Crystal record: SrCu2SiS4 (I-42m)

The starting structure is a calculated one from the Alexandria database (agm002317709).

How was it computed?
We optimised the atoms and lattice with plane-wave HSE06, keeping the symmetry. We then ran r2SCAN+SOC on the result. For comparison we relaxed it with r2SCAN.

Computing times, on virtual CPUs of a shared AMD EPYC server
Method | k-points | One run
HSE06 | 5×5×5 | 97 s on 2 CPUs
r2SCAN | 5×5×5 | 37 s on 1 CPU
r2SCAN+SOC | 5×5×5 | 78 s on 1 CPU
One run is the wall time to compute the 8-atom cell from scratch, at fixed geometry with those k-points, plus any analysis of its bands, orbitals and charges, which differs between methods.

The formation energy's elemental references include the S8 molecule.

Where are the atoms?
The crystal is tetragonal (I-42m). Its primitive cell in extended XYZ format, in Å:
8
Lattice="-3.1236 3.1236 4.1058 3.1236 -3.1236 4.1058 3.1236 3.1236 -4.1058" pbc="T T T"
Si 0 0 4.106
S 1.216 1.216 2.861
S 1.216 -1.216 5.351
S 1.908 1.908 -1.245
S -1.216 1.216 5.351
Cu 0 3.124 2.053
Cu 3.124 0 2.053
Sr 0 0 0

Sr has 4 S at 2.97 Å; Cu has 4 S at 2.40 Å; Si has 4 S at 2.12 Å.

What is known of its stability?
At 0 K, PBEsol in a DFT program finds no imaginary vibration at the zone centre.

What does the calculation predict?
Property | Method and value
Band gap (eV) | HSE06 gives 2.62, r2SCAN gives 1.72, r2SCAN+SOC gives 1.72
Formation energy (eV/atom) | HSE06 gives −1.046, r2SCAN gives −1.054
Volume per atom (Å³) | HSE06 gives 20.03, r2SCAN gives 19.74
Harmonic-mean hole mass (m_e) | r2SCAN gives 0.75

In HSE06 the gap is direct.